Relaxed structures: In5Al2PAs6

One point defect at a time was put into In5Al2PAs6: In-on-As antisite (site 1 of 3); In interstitial. The perfect cell has 28 atoms. Its lattice was held, and the atoms relaxed.

In5Al2PAs6 (I-4m2), relaxed in r2SCAN:
{"group": "I-4m2", "cell": {"a": 4.207, "c": 41.689}, "sites": [["Al", "4f", 0, 0.5, 0.1049], ["As", "4e", 0, 0, 0.1368], ["As", "4e", 0, 0, 0.2876], ["As", "4e", 0, 0, 0.4269], ["In", "2c", 0, 0.5, 0.25], ["In", "4f", 0, 0.5, 0.5352], ["In", "4f", 0, 0.5, 0.6748], ["P", "2a", 0, 0, 0]]}

In5Al2PAs6 (I-4m2), relaxed in PBEsol:
{"group": "I-4m2", "cell": {"a": 4.199, "c": 41.485}, "sites": [["Al", "4f", 0, 0.5, 0.1049], ["As", "4e", 0, 0, 0.1369], ["As", "4e", 0, 0, 0.2876], ["As", "4e", 0, 0, 0.4271], ["In", "2c", 0, 0.5, 0.25], ["In", "4f", 0, 0.5, 0.5351], ["In", "4f", 0, 0.5, 0.6748], ["P", "2a", 0, 0, 0]]}

A neutral In-on-As antisite (site 1 of 3) in In5Al2PAs6 (I-4m2), 28-atom cell, relaxed in r2SCAN:
28
Lattice="-4.2075 4.2075 0 -4.2075 -4.2075 0 2.1037 2.1037 20.8446" pbc="T T T"
In -6.313 0.001 1.306
In -2.102 -0.001 1.306
As -2.104 -2.104 3.01
In -2.104 2.104 3.196
Al -4.068 -2.105 4.528
Al -4.347 2.105 4.528
As -4.207 0 5.838
As 0 0 5.841
In -6.31 -0.063 7.41
In -2.105 0.063 7.41
As -2.104 -2.104 8.882
As -2.104 2.104 9.005
In -4.168 -2.107 10.483
In -4.247 2.107 10.483
As -4.207 0 12.013
As 0 0 12.022
In -2.109 0.012 13.555
In -2.099 4.195 13.555
As -2.104 -2.104 15.095
As -2.104 2.104 15.116
Al -4.213 2.111 16.401
Al 0.005 2.096 16.401
As -4.207 0 17.673
As 0 0 17.718
In -2.125 0.002 19.248
In -2.082 4.205 19.248
P -2.104 -2.104 20.698
P -2.104 2.104 20.703

A neutral In-on-As antisite (site 1 of 3) in In5Al2PAs6 (I-4m2), 28-atom cell, relaxed in PBEsol:
28
Lattice="-4.1988 4.1988 0 -4.1988 -4.1988 0 2.0994 2.0994 20.7426" pbc="T T T"
In -6.301 0.002 1.305
In -2.097 -0.002 1.305
As -2.099 -2.099 2.978
In -2.099 2.099 3.179
Al -4.052 -2.101 4.493
Al -4.345 2.101 4.493
As -4.199 0 5.802
As 0 0 5.806
In -6.296 -0.069 7.368
In -2.101 0.069 7.368
As -2.099 -2.099 8.825
As -2.099 2.099 8.965
In -4.153 -2.104 10.428
In -4.245 2.104 10.428
As -4.199 0 11.949
As 0 0 11.963
In -2.107 0.015 13.488
In -2.092 4.184 13.488
As -2.099 -2.099 15.017
As -2.099 2.099 15.045
Al -4.206 2.11 16.327
Al 0.007 2.089 16.327
As -4.199 0 17.594
As 0 0 17.647
In -2.123 0.003 19.166
In -2.075 4.196 19.166
P -2.099 -2.099 20.606
P -2.099 2.099 20.613

A neutral In interstitial in In5Al2PAs6 (I-4m2), 28-atom cell, relaxed in r2SCAN:
29
Lattice="-4.2075 4.2075 0 -4.2075 -4.2075 0 2.1037 2.1037 20.8446" pbc="T T T"
In -6.239 0 1.328
In -2.032 0 1.275
As -6.239 2.13 2.854
As -2.031 2.078 2.853
Al -4.135 -2.103 4.158
Al -4.135 2.104 4.158
As -4.382 0.001 5.449
As -3.889 4.208 5.449
In -2.032 -0.001 6.606
In -4.704 -0.001 8.161
In -3.566 4.208 8.16
As -2.03 -1.873 8.709
As -2.032 1.873 8.708
In -4.135 -2.104 10.442
In -4.134 2.104 10.445
As -4.168 -0.001 12.014
As -4.102 4.209 12.015
In -2.031 0 13.535
In -2.031 4.207 13.602
As -6.237 2.12 15.119
As -2.033 2.087 15.118
Al -4.135 2.104 16.424
Al 0.073 2.103 16.418
As -4.139 -0.003 17.714
As -4.131 4.21 17.714
In -2.031 0 19.266
In -2.031 4.208 19.274
P -6.225 2.105 20.706
P -2.045 2.102 20.706

A neutral In interstitial in In5Al2PAs6 (I-4m2), 28-atom cell, relaxed in PBEsol:
29
Lattice="-4.1988 4.1988 0 -4.1988 -4.1988 0 2.0994 2.0994 20.7426" pbc="T T T"
In -6.226 0 1.34
In -2.027 0 1.26
As -6.226 2.137 2.847
As -2.027 2.062 2.847
Al -4.127 -2.099 4.148
Al -4.127 2.1 4.148
As -4.445 0 5.434
As -3.808 4.199 5.434
In -2.027 0 6.495
In -4.667 0 8.142
In -3.586 4.198 8.142
As -2.026 -1.868 8.631
As -2.027 1.868 8.631
In -4.126 -2.1 10.384
In -4.126 2.099 10.386
As -4.158 -0.001 11.95
As -4.095 4.199 11.95
In -2.027 0 13.466
In -2.027 4.199 13.533
As -6.224 2.116 15.042
As -2.029 2.082 15.042
Al -4.126 2.099 16.349
Al 0.072 2.099 16.34
As -4.131 -0.005 17.638
As -4.122 4.203 17.638
In -2.027 0 19.182
In -2.027 4.199 19.19
P -6.205 2.101 20.614
P -2.048 2.098 20.614
